Relaxed structures: HfZrSi2O8

In HfZrSi2O8, a fraction x of the Si atoms was replaced by Ge. Every composition used one cell of 24 atoms with 4 of these sites, and the atoms and the lattice relaxed.

HfZrSiGeO8 (I-4m2), relaxed in PBEsol (VASP):
{"group": "I-4m2", "cell": {"a": 6.638, "c": 6.11}, "sites": [["Ge", "2b", 0, 0, 0.5], ["Hf", "2a", 0, 0, 0], ["O", "8i", 0, 0.1878, 0.6985], ["O", "8i", 0, 0.3156, 0.071], ["Si", "2c", 0, 0.5, 0.25], ["Zr", "2d", 0, 0.5, 0.75]]}
